Relaxed structures: Ta4AlC3

The amount of P in Ta4AlC3 was varied, by putting it in place of one C atom (site 2 of 2) in cells of 64 and 16 atoms. In each cell the atoms and the lattice relaxed.

P substituting for C (site 2 of 2) in Ta4AlC3 (P63/mmc), 4.17% P, relaxed in r2SCAN:
{"group": "P3m1", "cell": {"a": 6.279, "c": 24.239}, "sites": [["Al", "1a", 0, 0, 0.2494], ["Al", "1c", "2/3", "1/3", 0.7543], ["Al", "3d", 0.1703, 0.3406, 0.7516], ["Al", "3d", 0.5004, 0.0008, 0.2493], ["C", "1a", 0, 0, 0.8937], ["C", "1b", "1/3", "2/3", 0.0009], ["C", "1b", "1/3", "2/3", 0.4944], ["C", "1c", "2/3", "1/3", 0.1081], ["C", "1c", "2/3", "1/3", 0.3904], ["C", "3d", 0.1656, 0.3313, 0.3901], ["C", "3d", 0.1667, 0.3335, 0.1081], ["C", "3d", 0.3333, 0.1666, 0.0009], ["C", "3d", 0.3349, 0.1674, 0.4985], ["C", "3d", 0.5003, 0.0006, 0.8935], ["C", "3d", 0.5008, 0.0017, 0.6081], ["P", "1a", 0, 0, 0.6094], ["Ta", "1a", 0, 0, 0.0558], ["Ta", "1a", 0, 0, 0.4434], ["Ta", "1b", "1/3", "2/3", 0.1573], ["Ta", "1b", "1/3", "2/3", 0.3404], ["Ta", "1b", "1/3", "2/3", 0.657], ["Ta", "1b", "1/3", "2/3", 0.8447], ["Ta", "1c", "2/3", "1/3", 0.5542], ["Ta", "1c", "2/3", "1/3", 0.9458], ["Ta", "3d", 0, 0.5, 0.0558], ["Ta", "3d", 0.0035, 0.5017, 0.4434], ["Ta", "3d", 0.1666, 0.3332, 0.9459], ["Ta", "3d", 0.1794, 0.3589, 0.5506], ["Ta", "3d", 0.3323, 0.1661, 0.8443], ["Ta", "3d", 0.3328, 0.1664, 0.3408], ["Ta", "3d", 0.3334, 0.1667, 0.1573], ["Ta", "3d", 0.3578, 0.1789, 0.6621]]}

P substituting for C (site 2 of 2) in Ta4AlC3 (P63/mmc), 4.17% P, relaxed in PBEsol:
{"group": "P3m1", "cell": {"a": 6.254, "c": 24.116}, "sites": [["Al", "1a", 0, 0, 0.2493], ["Al", "1c", "2/3", "1/3", 0.7545], ["Al", "3d", 0.1701, 0.3402, 0.7515], ["Al", "3d", 0.5001, 0.0003, 0.2493], ["C", "1a", 0, 0, 0.8936], ["C", "1b", "1/3", "2/3", 0.0009], ["C", "1b", "1/3", "2/3", 0.4961], ["C", "1c", "2/3", "1/3", 0.1082], ["C", "1c", "2/3", "1/3", 0.3902], ["C", "3d", 0.1661, 0.3322, 0.3902], ["C", "3d", 0.1666, 0.3332, 0.1083], ["C", "3d", 0.3333, 0.1667, 0.0009], ["C", "3d", 0.3349, 0.1674, 0.4983], ["C", "3d", 0.5001, 0.0003, 0.6075], ["C", "3d", 0.5002, 0.0005, 0.8934], ["P", "1a", 0, 0, 0.6108], ["Ta", "1a", 0, 0, 0.0557], ["Ta", "1a", 0, 0, 0.4431], ["Ta", "1b", "1/3", "2/3", 0.1572], ["Ta", "1b", "1/3", "2/3", 0.341], ["Ta", "1b", "1/3", "2/3", 0.6562], ["Ta", "1b", "1/3", "2/3", 0.8448], ["Ta", "1c", "2/3", "1/3", 0.5541], ["Ta", "1c", "2/3", "1/3", 0.946], ["Ta", "3d", 0.0002, 0.5001, 0.0557], ["Ta", "3d", 0.001, 0.5005, 0.4432], ["Ta", "3d", 0.1667, 0.3334, 0.946], ["Ta", "3d", 0.1756, 0.3512, 0.5509], ["Ta", "3d", 0.3323, 0.1662, 0.8445], ["Ta", "3d", 0.3331, 0.1665, 0.3413], ["Ta", "3d", 0.3333, 0.1667, 0.1572], ["Ta", "3d", 0.3599, 0.18, 0.6613]]}

P substituting for C (site 2 of 2) in Ta4AlC3 (P63/mmc), 4.17% P, relaxed in HSE06:
{"group": "P3m1", "cell": {"a": 6.266, "c": 24.19}, "sites": [["Al", "1a", 0, 0, 0.2493], ["Al", "1c", "2/3", "1/3", 0.7541], ["Al", "3d", 0.1698, 0.3395, 0.7516], ["Al", "3d", 0.5005, 0.001, 0.2493], ["C", "1a", 0, 0, 0.8939], ["C", "1b", "1/3", "2/3", 0.0009], ["C", "1b", "1/3", "2/3", 0.4945], ["C", "1c", "2/3", "1/3", 0.1079], ["C", "1c", "2/3", "1/3", 0.3905], ["C", "3d", 0.1656, 0.3312, 0.3903], ["C", "3d", 0.1668, 0.3335, 0.108], ["C", "3d", 0.3333, 0.1666, 0.0009], ["C", "3d", 0.335, 0.1675, 0.4985], ["C", "3d", 0.5002, 0.0004, 0.8937], ["C", "3d", 0.5008, 0.0016, 0.6079], ["P", "1a", 0, 0, 0.6089], ["Ta", "1a", 0, 0, 0.0559], ["Ta", "1a", 0, 0, 0.4434], ["Ta", "1b", "1/3", "2/3", 0.1571], ["Ta", "1b", "1/3", "2/3", 0.3406], ["Ta", "1b", "1/3", "2/3", 0.6568], ["Ta", "1b", "1/3", "2/3", 0.8449], ["Ta", "1c", "2/3", "1/3", 0.5543], ["Ta", "1c", "2/3", "1/3", 0.9458], ["Ta", "3d", 0, 0.5, 0.0558], ["Ta", "3d", 0.0039, 0.502, 0.4435], ["Ta", "3d", 0.1666, 0.3332, 0.9458], ["Ta", "3d", 0.1796, 0.3592, 0.5506], ["Ta", "3d", 0.3323, 0.1662, 0.8446], ["Ta", "3d", 0.3327, 0.1664, 0.3411], ["Ta", "3d", 0.3335, 0.1667, 0.157], ["Ta", "3d", 0.3572, 0.1786, 0.6617]]}

P substituting for C (site 2 of 2) in Ta4AlC3 (P63/mmc), 16.7% P, relaxed in r2SCAN:
16
Lattice="3.1308 0 0 -1.5654 2.7114 0 0 0 25.1254" pbc="T T T"
C 0 0 0.12
Ta 0 1.808 1.452
C 1.565 0.904 2.724
Ta 0 0 3.919
Al 0 1.808 6.161
Ta 0 0 8.353
C 1.565 0.904 9.6
Ta 0 1.808 10.92
C 0 0 12.209
Ta 1.565 0.904 13.416
P 0 1.808 15.337
Ta 0 0 17.044
Al 1.565 0.904 19.198
Ta 0 0 21.445
C 0 1.808 22.636
Ta 1.565 0.904 23.907

P substituting for C (site 2 of 2) in Ta4AlC3 (P63/mmc), 16.7% P, relaxed in PBEsol:
16
Lattice="3.1131 0 0 -1.5565 2.696 0 0 0 25.0623" pbc="T T T"
C 0 0 0.123
Ta 0 1.797 1.447
C 1.557 0.899 2.72
Ta 0 0 3.906
Al 0 1.797 6.143
Ta 0 0 8.335
C 1.557 0.899 9.569
Ta 0 1.797 10.882
C 0 0 12.169
Ta 1.557 0.899 13.379
P 0 1.797 15.292
Ta 0 0 17.006
Al 1.557 0.899 19.157
Ta 0 0 21.402
C 0 1.797 22.583
Ta 1.557 0.899 23.854

P substituting for C (site 2 of 2) in Ta4AlC3 (P63/mmc), 16.7% P, relaxed in HSE06:
16
Lattice="3.1207 0 0 -1.5603 2.7026 0 0 0 25.1181" pbc="T T T"
C 0 0 0.12
Ta 0 1.802 1.449
C 1.56 0.901 2.715
Ta 0 0 3.907
Al 0 1.802 6.155
Ta 0 0 8.351
C 1.56 0.901 9.6
Ta 0 1.802 10.916
C 0 0 12.197
Ta 1.56 0.901 13.415
P 0 1.802 15.335
Ta 0 0 17.039
Al 1.56 0.901 19.196
Ta 0 0 21.451
C 0 1.802 22.637
Ta 1.56 0.901 23.903
